Relaxed structures: MgAl2O4

A uniaxial stress strained MgAl2O4 along [111]. Positive strain is tensile. The atoms and the rest of the lattice relaxed, so that the only stress is the imposed one.

MgAl2O4 (Fd-3m), relaxed in r2SCAN+D3(BJ) (VASP):
{"group": "Fd-3m", "origin": 2, "cell": {"a": 8.053}, "sites": [["Al", "16c", 0, 0, 0], ["Mg", "8b", 0.125, 0.125, 0.625], ["O", "32e", 0.0135, 0.0135, 0.2365]]}

MgAl2O4 (Fd-3m), -1.5% uniaxial strain along [111], relaxed in HSE06 (VASP):
{"group": "R-3m", "cell": {"a": 5.73, "c": 13.783}, "sites": [["Al", "3a", 0, 0, 0], ["Al", "9d", 0, 0.5, 0.5], ["Mg", "6c", 0, 0, 0.3764], ["O", "6c", 0, 0, 0.237], ["O", "18h", 0.0365, 0.5182, 0.7546]]}

MgAl2O4 (Fd-3m), -1.5% uniaxial strain along [111], relaxed in PBEsol (VASP):
{"group": "R-3m", "cell": {"a": 5.749, "c": 13.829}, "sites": [["Al", "3a", 0, 0, 0], ["Al", "9d", 0, 0.5, 0.5], ["Mg", "6c", 0, 0, 0.3765], ["O", "6c", 0, 0, 0.2371], ["O", "18h", 0.0362, 0.5181, 0.7545]]}

MgAl2O4 (Fd-3m), -0.75% uniaxial strain along [111], relaxed in HSE06 (VASP):
{"group": "R-3m", "cell": {"a": 5.721, "c": 13.888}, "sites": [["Al", "3a", 0, 0, 0], ["Al", "9d", 0, 0.5, 0.5], ["Mg", "6c", 0, 0, 0.3757], ["O", "6c", 0, 0, 0.2367], ["O", "18h", 0.0364, 0.5182, 0.7546]]}

MgAl2O4 (Fd-3m), -0.75% uniaxial strain along [111], relaxed in PBEsol (VASP):
{"group": "R-3m", "cell": {"a": 5.74, "c": 13.934}, "sites": [["Al", "3b", 0, 0, 0.5], ["Al", "9e", 0, 0.5, 0], ["Mg", "6c", 0, 0, 0.1243], ["O", "6c", 0, 0, 0.2632], ["O", "18h", 0.0361, 0.5181, 0.2545]]}

MgAl2O4 (Fd-3m), -0.75% uniaxial strain along [111], relaxed in r2SCAN (VASP):
{"group": "R-3m", "cell": {"a": 5.721, "c": 13.887}, "sites": [["Al", "3b", 0, 0, 0.5], ["Al", "9e", 0, 0.5, 0], ["Mg", "6c", 0, 0, 0.1243], ["O", "6c", 0, 0, 0.2632], ["O", "18h", 0.0362, 0.5181, 0.2545]]}

MgAl2O4 (Fd-3m), +0.75% uniaxial strain along [111], relaxed in HSE06 (VASP):
{"group": "R-3m", "cell": {"a": 5.704, "c": 14.098}, "sites": [["Al", "3a", 0, 0, 0], ["Al", "9d", 0, 0.5, 0.5], ["Mg", "6c", 0, 0, 0.3743], ["O", "6c", 0, 0, 0.2361], ["O", "18h", 0.0362, 0.5181, 0.7545]]}

MgAl2O4 (Fd-3m), +0.75% uniaxial strain along [111], relaxed in PBEsol (VASP):
{"group": "R-3m", "cell": {"a": 5.723, "c": 14.144}, "sites": [["Al", "3a", 0, 0, 0], ["Al", "9d", 0, 0.5, 0.5], ["Mg", "6c", 0, 0, 0.3743], ["O", "6c", 0, 0, 0.2362], ["O", "18h", 0.0359, 0.518, 0.7545]]}

MgAl2O4 (Fd-3m), +0.75% uniaxial strain along [111], relaxed in r2SCAN (VASP):
{"group": "R-3m", "cell": {"a": 5.704, "c": 14.096}, "sites": [["Al", "3a", 0, 0, 0], ["Al", "9d", 0, 0.5, 0.5], ["Mg", "6c", 0, 0, 0.3743], ["O", "6c", 0, 0, 0.2361], ["O", "18h", 0.036, 0.518, 0.7545]]}

MgAl2O4 (Fd-3m), +1.5% uniaxial strain along [111], relaxed in HSE06 (VASP):
{"group": "R-3m", "cell": {"a": 5.696, "c": 14.203}, "sites": [["Al", "3b", 0, 0, 0.5], ["Al", "9e", 0, 0.5, 0], ["Mg", "6c", 0, 0, 0.1263], ["O", "6c", 0, 0, 0.2643], ["O", "18h", 0.0361, 0.518, 0.2545]]}

MgAl2O4 (Fd-3m), +1.5% uniaxial strain along [111], relaxed in PBEsol (VASP):
{"group": "R-3m", "cell": {"a": 5.715, "c": 14.25}, "sites": [["Al", "3b", 0, 0, 0.5], ["Al", "9e", 0, 0.5, 0], ["Mg", "6c", 0, 0, 0.1263], ["O", "6c", 0, 0, 0.2642], ["O", "18h", 0.0358, 0.5179, 0.2545]]}

MgAl2O4 (Fd-3m), +1.5% uniaxial strain along [111], relaxed in r2SCAN (VASP):
{"group": "R-3m", "cell": {"a": 5.696, "c": 14.201}, "sites": [["Al", "3b", 0, 0, 0.5], ["Al", "9e", 0, 0.5, 0], ["Mg", "6c", 0, 0, 0.1264], ["O", "6c", 0, 0, 0.2642], ["O", "18h", 0.0359, 0.5179, 0.2545]]}

MgAl2O4 (Fd-3m), +1.5% uniaxial strain along [111], relaxed in r2SCAN+D3(BJ) (VASP):
{"group": "R-3m", "cell": {"a": 5.678, "c": 14.157}, "sites": [["Al", "3a", 0, 0, 0], ["Al", "9d", 0, 0.5, 0.5], ["Mg", "6c", 0, 0, 0.3737], ["O", "6c", 0, 0, 0.2359], ["O", "18h", 0.0357, 0.5178, 0.7545]]}

MgAl2O4 (Fd-3m), +1.5% uniaxial strain along [111], other dimensions held, relaxed in HSE06 (VASP):
{"group": "R-3m", "cell": {"a": 5.713, "c": 14.203}, "sites": [["Al", "3a", 0, 0, 0], ["Al", "9d", 0, 0.5, 0.5], ["Mg", "6c", 0, 0, 0.3739], ["O", "6c", 0, 0, 0.2357], ["O", "18h", 0.0363, 0.5182, 0.7545]]}

MgAl2O4 (Fd-3m), +1.5% uniaxial strain along [111], other dimensions held, relaxed in PBEsol (VASP):
{"group": "R-3m", "cell": {"a": 5.731, "c": 14.25}, "sites": [["Al", "3b", 0, 0, 0.5], ["Al", "9e", 0, 0.5, 0], ["Mg", "6c", 0, 0, 0.1261], ["O", "6c", 0, 0, 0.2641], ["O", "18h", 0.036, 0.518, 0.2545]]}

MgAl2O4 (Fd-3m), +1.5% uniaxial strain along [111], other dimensions held, relaxed in r2SCAN (VASP):
{"group": "R-3m", "cell": {"a": 5.712, "c": 14.201}, "sites": [["Al", "3a", 0, 0, 0], ["Al", "9d", 0, 0.5, 0.5], ["Mg", "6c", 0, 0, 0.3739], ["O", "6c", 0, 0, 0.2358], ["O", "18h", 0.0361, 0.5181, 0.7545]]}
